Relaxed structures: MgZnSi2P4

In MgZnSi2P4, one P atom in 16 was replaced by As, Se or Sn. All runs used one cell of 32 atoms, in which the atoms and the lattice relaxed.

As substituting for P in MgZnSi2P4 (I-4), 1 in 16, relaxed in r2SCAN:
32
Lattice="5.5428 -5.5343 0.0076 -5.549 -5.5406 -0.0035 5.5354 0.007 -10.4443" pbc="T T T"
Si 2.75 -8.288 -10.431
Mg -0.005 -5.531 -10.42
P 4.094 -9.505 -9.094
P 1.42 -7.08 -9.076
P 6.964 -7.074 -9.117
P 4.099 -3.979 -9.098
Si 5.537 -8.283 -7.844
Zn 2.76 -5.522 -7.826
Zn 8.295 -5.529 -7.849
Si 5.526 -2.759 -7.829
P 4.325 -6.856 -6.575
P 1.197 -4.182 -6.578
P 6.742 -4.202 -6.577
P 4.291 -1.328 -6.581
Mg 2.807 -8.351 -5.286
Si -0.041 -5.519 -5.256
Si 5.541 -5.533 -5.213
Mg 2.762 -2.772 -5.219
As 1.344 -6.806 -3.886
P -1.347 -4.315 -3.872
P 4.204 -4.313 -3.869
P 1.336 -1.215 -3.877
Zn -0.044 -8.351 -2.556
Si -2.782 -5.54 -2.613
Si 2.803 -5.521 -2.574
Zn 0.004 -2.768 -2.61
P 1.554 -9.652 -1.323
P -1.568 -6.965 -1.334
P 4.014 -6.965 -1.32
P 1.56 -4.094 -1.334
Mg -0.004 -5.529 -0.01
Si -2.767 -2.769 -0.004

As substituting for P in MgZnSi2P4 (I-4), 1 in 16, relaxed in PBEsol:
32
Lattice="5.5266 -5.5166 0.0083 -5.5343 -5.5244 -0.0034 5.5194 0.0085 -10.4137" pbc="T T T"
Si 2.74 -8.26 -10.399
Mg -0.005 -5.512 -10.386
P 4.074 -9.48 -9.06
P 6.948 -7.042 -9.088
P 4.081 -3.972 -9.066
P 1.42 -7.05 -9.041
Si 5.521 -8.254 -7.822
Zn 2.749 -5.501 -7.802
Zn 8.268 -5.509 -7.827
Si 5.507 -2.748 -7.805
P 4.306 -6.824 -6.563
P 1.198 -4.173 -6.564
P 6.726 -4.194 -6.564
P 4.268 -1.315 -6.567
Mg 2.805 -8.332 -5.28
Si -0.042 -5.503 -5.239
Si 5.525 -5.515 -5.196
Mg 2.753 -2.764 -5.204
As 1.337 -6.799 -3.872
P -1.336 -4.295 -3.853
P 4.196 -4.292 -3.851
P 1.327 -1.219 -3.86
Si -2.775 -5.523 -2.606
Si 2.795 -5.505 -2.566
Zn 0.004 -2.76 -2.602
Zn -0.047 -8.328 -2.543
P 1.542 -9.617 -1.322
P -1.559 -6.948 -1.334
P 4.012 -6.948 -1.319
P 1.549 -4.075 -1.336
Mg -0.006 -5.509 -0.012
Si -2.758 -2.76 -0.005

As substituting for P in MgZnSi2P4 (I-4), 1 in 16, relaxed in r2SCAN+D3(BJ):
32
Lattice="5.5162 -5.5075 0.0076 -5.5227 -5.514 -0.0034 5.509 0.0072 -10.3903" pbc="T T T"
Si 2.736 -8.247 -10.377
Mg -0.005 -5.504 -10.366
P 6.931 -7.036 -9.07
P 4.079 -3.963 -9.051
P 4.074 -9.462 -9.046
P 1.413 -7.042 -9.028
Si 5.511 -8.242 -7.804
Zn 2.746 -5.495 -7.785
Zn 8.255 -5.502 -7.809
Si 5.499 -2.746 -7.789
P 4.302 -6.821 -6.542
P 1.194 -4.162 -6.545
P 6.713 -4.183 -6.544
P 4.267 -1.32 -6.548
Mg 2.794 -8.312 -5.26
Si -0.041 -5.492 -5.228
Si 5.515 -5.506 -5.186
Mg 2.749 -2.759 -5.192
As 1.338 -6.777 -3.866
P -1.339 -4.291 -3.851
P 1.33 -1.213 -3.856
P 4.184 -4.288 -3.849
Si -2.769 -5.513 -2.6
Si 2.79 -5.494 -2.561
Zn 0.004 -2.755 -2.597
Zn -0.044 -8.311 -2.542
P 1.543 -9.605 -1.316
P -1.558 -6.931 -1.327
P 3.998 -6.931 -1.313
P 1.549 -4.074 -1.328
Mg -0.005 -5.502 -0.011
Si -2.753 -2.755 -0.004

As substituting for P in MgZnSi2P4 (I-4), 1 in 16, relaxed in HSE06:
32
Lattice="5.5549 -5.5459 0.0078 -5.5607 -5.5517 -0.0041 5.5465 0.0064 -10.4346" pbc="T T T"
Si 2.756 -8.305 -10.421
Mg -0.005 -5.542 -10.41
P 4.109 -9.515 -9.09
P 1.417 -7.104 -9.073
P 6.973 -7.098 -9.115
P 4.114 -3.979 -9.095
Si 5.549 -8.3 -7.837
Zn 2.765 -5.534 -7.818
Zn 8.312 -5.542 -7.843
Si 5.537 -2.766 -7.822
P 4.344 -6.876 -6.564
P 1.19 -4.185 -6.568
P 6.747 -4.206 -6.567
P 4.308 -1.337 -6.571
Mg 2.813 -8.369 -5.283
Si -0.042 -5.53 -5.252
Si 5.553 -5.545 -5.208
Mg 2.767 -2.778 -5.214
As 1.352 -6.811 -3.885
P -1.356 -4.333 -3.874
P 4.208 -4.33 -3.871
P 1.345 -1.209 -3.878
Zn -0.043 -8.368 -2.555
Si -2.788 -5.551 -2.611
Si 2.811 -5.532 -2.571
Zn 0.004 -2.774 -2.608
P 1.567 -9.678 -1.317
P -1.581 -6.972 -1.329
P 4.015 -6.973 -1.312
P 1.573 -4.108 -1.327
Mg -0.004 -5.54 -0.011
Si -2.772 -2.775 -0.004

Se substituting for P in MgZnSi2P4 (I-4), 1 in 16, relaxed in r2SCAN:
32
Lattice="5.5546 -5.5219 0.0208 -5.576 -5.5434 -0.0225 5.5244 0.0091 -10.3999" pbc="T T T"
Si 2.737 -8.292 -10.404
Mg -0.029 -5.529 -10.388
Si 2.741 -2.766 -10.402
P 4.073 -9.501 -9.064
P 1.402 -7.079 -9.055
P 6.938 -7.067 -9.066
P 4.084 -3.983 -9.068
Si 5.502 -8.286 -7.803
Zn 2.752 -5.53 -7.803
Zn 8.282 -5.504 -7.825
Si 5.518 -2.762 -7.809
P 1.172 -4.197 -6.571
P 4.25 -1.338 -6.588
P 4.302 -6.849 -6.527
P 6.753 -4.176 -6.542
Si -0.172 -5.477 -5.333
Mg 2.757 -8.323 -5.243
Si 5.554 -5.528 -5.206
Mg 2.73 -2.778 -5.214
Se 1.296 -6.7 -3.851
P -1.38 -4.302 -3.866
P 4.216 -4.295 -3.883
P 1.332 -1.211 -3.864
Si -2.807 -5.545 -2.619
Zn 0.018 -2.788 -2.609
Zn -0.116 -8.434 -2.498
Si 2.939 -5.458 -2.472
P -1.576 -6.962 -1.351
P 1.547 -9.634 -1.323
P 4.058 -6.982 -1.281
P 1.579 -4.1 -1.323
Mg -0.011 -5.533 -0.02

Se substituting for P in MgZnSi2P4 (I-4), 1 in 16, relaxed in PBEsol:
32
Lattice="5.5417 -5.5137 0.016 -5.5605 -5.5325 -0.0183 5.5185 0.0073 -10.3439" pbc="T T T"
Si 2.739 -8.281 -10.347
Mg -0.023 -5.519 -10.333
Si 2.741 -2.76 -10.342
P 4.067 -9.496 -9.01
P 1.412 -7.062 -9.003
P 6.938 -7.049 -9.007
P 4.075 -3.983 -9.014
Si 5.496 -8.275 -7.761
Zn 2.754 -5.522 -7.765
Zn 8.274 -5.495 -7.781
Si 5.512 -2.758 -7.77
P 4.246 -1.333 -6.554
P 4.29 -6.833 -6.501
P 1.19 -4.197 -6.541
P 6.749 -4.177 -6.517
Si -0.158 -5.463 -5.295
Mg 2.761 -8.314 -5.217
Si 5.545 -5.52 -5.183
Mg 2.725 -2.766 -5.187
P 4.208 -4.282 -3.87
Se 1.29 -6.7 -3.817
P -1.363 -4.287 -3.83
P 1.324 -1.213 -3.835
Si -2.793 -5.534 -2.599
Zn 0.021 -2.779 -2.593
Zn -0.115 -8.425 -2.482
Si 2.923 -5.45 -2.471
P 1.542 -9.614 -1.321
P -1.561 -6.957 -1.344
P 4.05 -6.978 -1.289
P 1.563 -4.088 -1.324
Mg -0.01 -5.523 -0.015

Se substituting for P in MgZnSi2P4 (I-4), 1 in 16, relaxed in r2SCAN+D3(BJ):
32
Lattice="5.529 -5.4958 0.0195 -5.55 -5.5168 -0.022 5.5002 0.0082 -10.3396" pbc="T T T"
Si 2.725 -8.254 -10.344
Mg -0.028 -5.503 -10.329
Si 2.73 -2.754 -10.341
P 4.055 -9.461 -9.012
P 1.397 -7.043 -9.003
P 6.908 -7.031 -9.013
P 4.066 -3.968 -9.014
Si 5.478 -8.249 -7.758
Zn 2.742 -5.506 -7.758
Zn 8.245 -5.479 -7.78
Si 5.494 -2.75 -7.765
P 4.28 -6.817 -6.491
P 1.173 -4.18 -6.533
P 6.727 -4.157 -6.505
P 4.23 -1.333 -6.548
Si -0.168 -5.451 -5.299
Mg 2.745 -8.283 -5.212
Si 5.529 -5.502 -5.178
Mg 2.717 -2.764 -5.184
P 4.196 -4.272 -3.865
Se 1.291 -6.671 -3.827
P -1.372 -4.278 -3.84
P 1.325 -1.208 -3.841
Si -2.794 -5.518 -2.603
Zn 0.018 -2.775 -2.595
Zn -0.114 -8.39 -2.486
Si 2.926 -5.432 -2.459
P 1.537 -9.587 -1.317
P 4.041 -6.951 -1.276
P -1.566 -6.928 -1.343
P 1.566 -4.081 -1.317
Mg -0.012 -5.507 -0.019

Se substituting for P in MgZnSi2P4 (I-4), 1 in 16, relaxed in HSE06:
32
Lattice="5.5527 -5.522 0.0218 -5.5841 -5.5534 -0.029 5.5205 0.009 -10.4186" pbc="T T T"
Si 2.724 -8.297 -10.427
Mg -0.04 -5.536 -10.413
Si 2.735 -2.774 -10.425
P 4.066 -9.501 -9.089
P 1.386 -7.091 -9.076
P 6.919 -7.083 -9.094
P 4.085 -3.982 -9.093
Si 5.49 -8.294 -7.819
Zn 2.746 -5.535 -7.814
Zn 8.268 -5.506 -7.848
Si 5.511 -2.76 -7.829
P 1.15 -4.201 -6.576
P 6.736 -4.17 -6.552
P 4.247 -1.345 -6.6
P 4.303 -6.863 -6.53
Mg 2.732 -8.327 -5.255
Si -0.181 -5.501 -5.341
Si 5.55 -5.529 -5.214
Mg 2.723 -2.784 -5.226
Se 1.281 -6.692 -3.858
P -1.397 -4.316 -3.888
P 4.213 -4.299 -3.896
P 1.336 -1.205 -3.876
Si -2.815 -5.553 -2.633
Zn 0.017 -2.8 -2.616
Zn -0.122 -8.443 -2.515
Si 2.953 -5.458 -2.475
P -1.593 -6.964 -1.356
P 1.55 -9.648 -1.324
P 4.056 -6.983 -1.27
P 1.596 -4.108 -1.318
Mg -0.015 -5.538 -0.034

Sn substituting for P in MgZnSi2P4 (I-4), 1 in 16, spin-polarized, relaxed in r2SCAN:
32
Lattice="5.5396 -5.5554 0.0608 -5.5798 -5.5958 -0.0323 5.4712 0.0476 -10.4891" pbc="T T T"
Si 2.662 -8.27 -10.452
Mg -0.08 -5.558 -10.409
P 6.856 -7.05 -9.19
P 3.999 -9.495 -9.111
P 1.351 -7.086 -9.06
P 4.027 -3.957 -9.134
Si 5.447 -8.245 -7.883
Zn 8.188 -5.521 -7.916
Si 5.442 -2.724 -7.852
Zn 2.682 -5.488 -7.836
P 1.098 -4.112 -6.656
P 4.166 -1.272 -6.665
P 4.231 -6.846 -6.558
P 6.632 -4.219 -6.609
Mg 2.838 -8.596 -5.43
Si -0.149 -5.503 -5.415
Si 5.492 -5.554 -5.184
Mg 2.726 -2.785 -5.237
Sn 1.268 -6.909 -3.877
P -1.366 -4.348 -3.875
P 1.319 -1.204 -3.897
P 4.178 -4.318 -3.843
Si -2.806 -5.606 -2.647
Zn 0.004 -2.771 -2.609
Zn -0.094 -8.589 -2.469
Si 2.841 -5.513 -2.478
P -1.574 -7.026 -1.355
P 1.579 -4.061 -1.289
P 1.561 -9.77 -1.233
P 4.053 -6.984 -1.223
Mg -0.027 -5.531 -0.05
Si -2.766 -2.79 -0.017

Sn substituting for P in MgZnSi2P4 (I-4), 1 in 16, spin-polarized, relaxed in PBEsol (doubtful):
32
Lattice="5.494 -5.4939 0.052 -5.5567 -5.5567 -0.0273 5.4509 0.0546 -10.5389" pbc="T T T"
Si 2.631 -8.179 -10.487
Mg -0.078 -5.501 -10.456
P 6.815 -6.961 -9.25
P 4 -3.928 -9.17
P 3.957 -9.406 -9.144
P 1.337 -7.006 -9.079
Zn 8.126 -5.451 -7.97
Si 5.411 -8.148 -7.936
Zn 2.663 -5.428 -7.868
Si 5.405 -2.689 -7.89
P 1.097 -4.073 -6.691
P 4.126 -1.247 -6.702
P 4.198 -6.765 -6.608
P 6.59 -4.178 -6.65
Mg 2.852 -8.538 -5.501
Si -0.134 -5.478 -5.452
Mg 2.71 -2.758 -5.265
Si 5.449 -5.493 -5.211
Sn 1.271 -6.909 -3.905
P -1.322 -4.319 -3.873
P 4.137 -4.27 -3.854
P 1.311 -1.199 -3.909
Si -2.797 -5.559 -2.659
Zn 0.013 -2.742 -2.619
Zn -0.147 -8.5 -2.453
Si 2.796 -5.475 -2.482
P 1.524 -9.665 -1.256
P -1.581 -6.965 -1.347
P 1.56 -4.007 -1.296
P 4.031 -6.924 -1.239
Mg -0.039 -5.468 -0.068
Si -2.752 -2.77 -0.017

Sn substituting for P in MgZnSi2P4 (I-4), 1 in 16, spin-polarized, relaxed in r2SCAN+D3(BJ):
32
Lattice="5.5102 -5.5271 0.0625 -5.5529 -5.5701 -0.0331 5.4408 0.0497 -10.4346" pbc="T T T"
Si 2.644 -8.227 -10.398
Mg -0.083 -5.531 -10.353
P 3.973 -9.449 -9.063
P 6.815 -7.008 -9.143
P 4.004 -3.937 -9.087
P 1.342 -7.047 -9.01
Zn 8.142 -5.489 -7.876
Si 5.413 -8.2 -7.841
Zn 2.666 -5.458 -7.795
Si 5.41 -2.708 -7.81
P 6.594 -4.198 -6.575
P 1.092 -4.088 -6.622
P 4.138 -1.262 -6.63
P 4.199 -6.809 -6.521
Mg 2.821 -8.56 -5.406
Si -0.149 -5.477 -5.388
Si 5.461 -5.527 -5.155
Mg 2.711 -2.771 -5.21
Sn 1.262 -6.882 -3.859
P -1.358 -4.324 -3.853
P 1.311 -1.2 -3.877
P 4.154 -4.293 -3.822
Si -2.793 -5.581 -2.635
Zn 0.004 -2.757 -2.597
Si 2.823 -5.486 -2.464
Zn -0.096 -8.552 -2.449
P -1.563 -6.992 -1.35
P 1.566 -4.038 -1.282
P 1.55 -9.725 -1.222
P 4.034 -6.949 -1.215
Mg -0.03 -5.502 -0.052
Si -2.753 -2.777 -0.018

Sn substituting for P in MgZnSi2P4 (I-4), 1 in 16, spin-polarized, relaxed in HSE06:
32
Lattice="5.5534 -5.5699 0.0632 -5.5937 -5.6104 -0.0337 5.481 0.0487 -10.4681" pbc="T T T"
Si 2.667 -8.291 -10.434
Mg -0.082 -5.572 -10.384
P 6.862 -7.077 -9.177
P 4.012 -9.507 -9.097
P 4.042 -3.957 -9.122
P 1.347 -7.114 -9.047
Si 5.457 -8.265 -7.866
Zn 8.205 -5.535 -7.902
Zn 2.687 -5.502 -7.82
Si 5.453 -2.731 -7.836
P 6.637 -4.223 -6.59
P 1.09 -4.115 -6.64
P 4.183 -1.28 -6.649
P 4.247 -6.871 -6.537
Mg 2.834 -8.617 -5.416
Si -0.154 -5.514 -5.408
Si 5.505 -5.569 -5.173
Mg 2.732 -2.791 -5.226
Sn 1.259 -6.904 -3.859
P -1.382 -4.366 -3.876
P 1.327 -1.197 -3.895
P 4.183 -4.337 -3.841
Si -2.813 -5.622 -2.644
Zn 0.003 -2.779 -2.606
Zn -0.088 -8.622 -2.463
Si 2.852 -5.526 -2.472
P -1.585 -7.041 -1.352
P 1.593 -4.078 -1.281
P 1.578 -9.805 -1.219
P 4.055 -6.994 -1.213
Mg -0.027 -5.547 -0.053
Si -2.772 -2.797 -0.019
